Li2AgBiBr6 (R3)

Li2AgBiBr6 was derived from Li2AgBiCl6 (R3) by replacing Cl by Br.

r2SCAN: meta-GGA DFT (our DFT code), gave the structure
HSE06: hybrid DFT (our DFT code), at the r2SCAN geometry
PBEsol: plane-wave DFT (our DFT code), relaxed for itself

Computing times, on virtual CPUs of a shared AMD EPYC server
Method | k-points | One run
r2SCAN (our DFT code) | 5×5×5 | 69 s on 1 CPU
PBEsol (our DFT code) | 5×5×5 | 42 s on 1 CPU
r2SCAN+D3(BJ) (VASP) | 5×5×5 | not given
HSE06 (our DFT code) | 3×3×3 | 60 s on 1 CPU
DD-RSH-CAM+SOC (our DFT code) | 3×3×3 | 3.8 min on 4 CPUs
One run is the wall time to compute the 10-atom cell from scratch, at fixed geometry with those k-points, plus any analysis of its bands, orbitals and charges, which differs between methods. One run of DD-RSH-CAM+SOC (our DFT code) leaves out the run for its permittivity.

Spin-orbit coupling is left out of the properties listed below, though the crystal holds Bi. The formation energy's elemental references include the Br2 molecule. A review of the runs doubts the band gap from DD-RSH-CAM+SOC (our DFT code), as the step to a band edge, which was taken from another method's bands, may not hold here.

Trigonal, R3 (No. 146, hexagonal axes), with a = 7.035 Å, c = 19.295 Å
Li 3a (0, 0, 0.0009), 3a (0, 0, 0.4893)
Br 9b (0.0061, 0.6414, 0.2553), 9b (0.0153, 0.3186, 0.0905)
Ag 3a (0, 0, 0.1953)
Bi 3a (0, 0, 0.6830)

Li has 6 Br at 2.67 to 2.93 Å; Ag has 6 Br at 2.80 to 2.98 Å; Bi has 6 Br at 2.87 to 2.89 Å.

Property | Method and value
Band gap (eV) | r2SCAN gives 2.99, HSE06 gives 3.61, PBEsol gives 2.45
Formation energy (eV/atom) | r2SCAN gives −1.219, PBEsol gives −1.092
Volume per atom (Å³) | r2SCAN gives 27.57, PBEsol gives 26.45
Mean static permittivity | r2SCAN gives 14.7, PBEsol gives 14.0
Bulk modulus (GPa) | PBEsol gives 26
Harmonic-mean electron mass (m_e) | PBEsol gives 0.599

In r2SCAN the gap is indirect; the valence edge is mainly Br p and Ag d; the conduction edge is mainly Bi p and Br p. rMS-RPBEl in the program VASP has no result, as its relaxation didn't settle in 14 steps.

At 0 K, r2SCAN finds no imaginary vibration at the zone centre.